Relaxed structures: InAlN2

The amount of Si in InAlN2 was varied, by putting it in place of one Al atom (site 1 of 2) in cells of 32 and 16 atoms. In each cell the atoms and the lattice relaxed.

Si substituting for Al (site 1 of 2) in InAlN2 (P3m1), 12.5% Si, relaxed in PBEsol (Quantum ESPRESSO):
{"group": "P3m1", "cell": {"a": 6.59, "c": 10.902}, "sites": [["Al", "1c", "2/3", "1/3", 0.2351], ["Al", "3d", 0.1647, 0.3294, 0.236], ["Al", "3d", 0.5041, 0.0082, 0.0104], ["In", "1a", 0, 0, 0.4872], ["In", "1c", "2/3", "1/3", 0.757], ["In", "3d", 0.0017, 0.5008, 0.4843], ["In", "3d", 0.1667, 0.3334, 0.761], ["N", "1a", 0, 0, 0.2858], ["N", "1a", 0, 0, 0.8503], ["N", "1c", "2/3", "1/3", 0.0618], ["N", "1c", "2/3", "1/3", 0.5617], ["N", "3d", 0.0018, 0.5009, 0.2786], ["N", "3d", 0.1557, 0.3114, 0.0598], ["N", "3d", 0.1667, 0.3335, 0.5663], ["N", "3d", 0.5004, 0.0007, 0.8408], ["Si", "1a", 0, 0, 0.0095]]}

Si substituting for Al (site 1 of 2) in InAlN2 (P3m1), 25% Si, relaxed in PBEsol (Quantum ESPRESSO):
16
Lattice="1.6499 -2.8577 0 -3.2997 0 0 0 0 -21.7792" pbc="T T T"
N 0 -1.905 -20.166
In 0 0 -19.171
N 0 0 -17.068
In 0 -1.905 -16.167
N 0 -1.905 -13.982
Al 0 0 -13.439
N 0 0 -11.554
Al 0 -1.905 -11.008
N 0 -1.905 -9.134
In 0 0 -8.287
N 0 0 -6.132
In 0 -1.905 -5.286
N 0 -1.905 -3.006
Al 0 0 -2.566
N 0 0 -0.608
Si 0 -1.905 -0.109
